Relaxed structures: Y4SeS2

Films of Y4SeS2 with (11-20) faces were cut to different thicknesses. Each has the bulk's composition, and bare surfaces. Indices refer to the conventional cell of the ordered crystal (R-3m). The in-plane lattice was held at the bulk's, and all atoms relaxed.

The (11-20) surface of Y4SeS2 (R-3m), 3.8 Å film, relaxed in r2SCAN:
14
Lattice="13.0139 -0.0081 0 -1.169 6.6658 0 0 0 14.925" pbc="T T F"
S 9.52 0.269 6.333
S 2.325 6.388 6.333
Se -0.584 3.333 6.351
Y 7.598 2.194 6.703
Y 4.247 4.464 6.703
Y 1.568 1.578 6.871
Y 10.276 5.08 6.871
Y 10.861 1.747 8.054
Y 0.984 4.911 8.054
Y 4.832 1.131 8.222
Y 7.013 5.527 8.222
Se 0 0 8.574
S 2.91 3.055 8.592
S 8.935 3.602 8.592

The (11-20) surface of Y4SeS2 (R-3m), 3.8 Å film, relaxed in PBEsol:
14
Lattice="12.87 0.0005 0 -1.1517 6.5673 0 0 0 14.925" pbc="T T F"
S 9.398 0.248 6.336
Se -0.576 3.284 6.321
S 2.32 6.319 6.336
Y 7.528 2.143 6.713
Y 4.19 4.425 6.713
Y 1.546 1.554 6.899
Y 10.172 5.014 6.899
Y 10.748 1.73 8.026
Y 0.971 4.838 8.026
Y 4.766 1.142 8.212
Y 6.952 5.426 8.212
Se 0 0 8.604
S 2.896 3.036 8.589
S 8.823 3.532 8.589

The (11-20) surface of Y4SeS2 (R-3m), 5.8 Å film, relaxed in r2SCAN:
21
Lattice="13.0139 -0.0081 0 -1.169 6.6658 0 0 0 16.8499" pbc="T T F"
Se -0.584 3.333 6.287
S 9.619 0.421 6.433
S 2.226 6.236 6.433
Y 1.556 1.516 6.643
Y 10.289 5.142 6.643
Y 7.687 2.225 6.671
Y 4.158 4.433 6.671
Se 0 0 8.425
Y 4.821 0.87 8.425
Y 10.942 1.908 8.425
S 2.88 2.876 8.425
S 8.965 3.782 8.425
Y 0.903 4.749 8.425
Y 7.024 5.788 8.425
Y 1.556 1.516 10.207
Y 7.687 2.225 10.179
Y 4.158 4.433 10.179
Y 10.289 5.142 10.207
S 9.619 0.421 10.417
S 2.226 6.236 10.417
Se -0.584 3.333 10.563

The (11-20) surface of Y4SeS2 (R-3m), 5.8 Å film, relaxed in PBEsol:
21
Lattice="12.87 0.0005 0 -1.1517 6.5673 0 0 0 16.8499" pbc="T T F"
Se -0.576 3.284 6.291
S 9.503 0.43 6.435
S 2.215 6.138 6.435
Y 1.531 1.485 6.664
Y 7.604 2.217 6.719
Y 4.114 4.351 6.719
Y 10.187 5.083 6.664
Se 0 0 8.425
Y 4.716 0.85 8.425
Y 10.814 1.902 8.425
S 2.843 2.821 8.425
S 8.875 3.747 8.425
Y 0.905 4.666 8.425
Y 7.002 5.718 8.425
Y 7.604 2.217 10.131
Y 4.114 4.351 10.131
Y 1.531 1.485 10.186
Y 10.187 5.083 10.186
S 9.503 0.43 10.415
S 2.215 6.138 10.415
Se -0.576 3.284 10.559

The (11-20) surface of Y4SeS2 (R-3m), 7.7 Å film, relaxed in r2SCAN:
28
Lattice="13.0139 -0.0081 0 -1.169 6.6658 0 0 0 18.7749" pbc="T T F"
Se -0.584 3.333 6.264
S 9.596 0.422 6.399
S 2.249 6.236 6.399
Y 1.593 1.536 6.623
Y 10.252 5.122 6.623
Y 7.672 2.255 6.67
Y 4.173 4.402 6.67
Se 0 0 8.368
Y 4.835 0.884 8.424
Y 10.884 1.882 8.373
Y 0.961 4.775 8.373
Y 7.01 5.774 8.424
S 2.883 2.847 8.461
S 8.962 3.811 8.461
S 9.547 0.478 10.314
S 2.298 6.18 10.314
Y 1.546 1.442 10.402
Y 7.595 2.441 10.351
Se -0.584 3.333 10.407
Y 4.25 4.217 10.351
Y 10.299 5.215 10.402
Y 4.758 1.069 12.104
Y 7.087 5.588 12.104
Y 10.837 1.789 12.152
Y 1.008 4.869 12.152
S 2.834 2.903 12.376
S 9.011 3.755 12.376
Se 0 0 12.511

The (11-20) surface of Y4SeS2 (R-3m), 7.7 Å film, relaxed in PBEsol:
28
Lattice="12.87 0.0005 0 -1.1517 6.5673 0 0 0 18.7749" pbc="T T F"
Se -0.576 3.284 6.282
S 9.472 0.413 6.416
S 2.246 6.154 6.416
Y 1.563 1.511 6.683
Y 7.585 2.232 6.715
Y 4.133 4.336 6.715
Y 10.155 5.057 6.683
Se 0 0 8.398
Y 4.773 0.872 8.433
Y 10.757 1.867 8.381
Y 0.962 4.701 8.381
Y 6.946 5.695 8.433
S 2.87 2.804 8.48
S 8.848 3.763 8.48
S 9.424 0.48 10.295
Y 7.522 2.412 10.342
Y 4.197 4.156 10.342
S 2.294 6.088 10.295
Y 1.538 1.418 10.393
Se -0.576 3.284 10.377
Y 10.181 5.15 10.393
Y 4.709 1.052 12.06
Y 10.731 1.773 12.092
Y 0.987 4.795 12.092
Y 7.009 5.516 12.06
S 2.822 2.871 12.359
S 8.896 3.697 12.359
Se 0 0 12.493

The (11-20) surface of Y4SeS2 (R-3m), 9.6 Å film, relaxed in r2SCAN:
35
Lattice="13.0139 -0.0081 0 -1.169 6.6658 0 0 0 20.6998" pbc="T T F"
Se -0.584 3.333 6.239
S 9.538 0.405 6.405
S 2.307 6.253 6.405
Y 1.63 1.541 6.592
Y 10.215 5.117 6.592
Y 7.637 2.274 6.651
Y 4.208 4.384 6.651
Se 0 0 8.298
Y 10.877 1.9 8.276
Y 0.968 4.757 8.276
Y 4.873 0.864 8.443
Y 6.972 5.794 8.443
S 2.902 2.824 8.454
S 8.943 3.833 8.454
S 9.598 0.552 10.35
Y 1.569 1.421 10.35
Y 7.594 2.421 10.35
Se -0.584 3.333 10.35
Y 4.251 4.237 10.35
Y 10.275 5.237 10.35
S 2.247 6.106 10.35
S 2.902 2.824 12.246
S 8.943 3.833 12.246
Y 4.873 0.864 12.257
Y 6.972 5.794 12.257
Se 0 0 12.402
Y 10.877 1.9 12.424
Y 0.968 4.757 12.424
Y 7.637 2.274 14.048
Y 4.208 4.384 14.048
Y 1.63 1.541 14.107
Y 10.215 5.117 14.107
S 9.538 0.405 14.294
S 2.307 6.253 14.294
Se -0.584 3.333 14.461

The (11-20) surface of Y4SeS2 (R-3m), 9.6 Å film, relaxed in PBEsol:
35
Lattice="12.87 0.0005 0 -1.1517 6.5673 0 0 0 20.6998" pbc="T T F"
Se -0.576 3.284 6.278
S 9.426 0.403 6.432
S 2.292 6.165 6.432
Y 1.6 1.514 6.665
Y 7.556 2.243 6.725
Y 4.163 4.325 6.725
Y 10.119 5.054 6.665
Se 0 0 8.344
Y 10.753 1.884 8.32
Y 0.965 4.684 8.32
Y 4.791 0.844 8.46
S 2.893 2.789 8.487
S 8.825 3.779 8.487
Y 6.927 5.724 8.46
S 9.472 0.545 10.35
Y 1.554 1.407 10.35
Y 7.509 2.375 10.35
Se -0.576 3.284 10.35
Y 4.209 4.193 10.35
Y 10.165 5.161 10.35
S 2.246 6.023 10.35
Y 4.791 0.844 12.24
S 2.893 2.789 12.213
S 8.825 3.779 12.213
Y 6.927 5.724 12.24
Se 0 0 12.356
Y 10.753 1.884 12.38
Y 0.965 4.684 12.38
Y 1.6 1.514 14.034
Y 7.556 2.243 13.975
Y 4.163 4.325 13.975
Y 10.119 5.054 14.034
S 9.426 0.403 14.268
S 2.292 6.165 14.268
Se -0.576 3.284 14.422
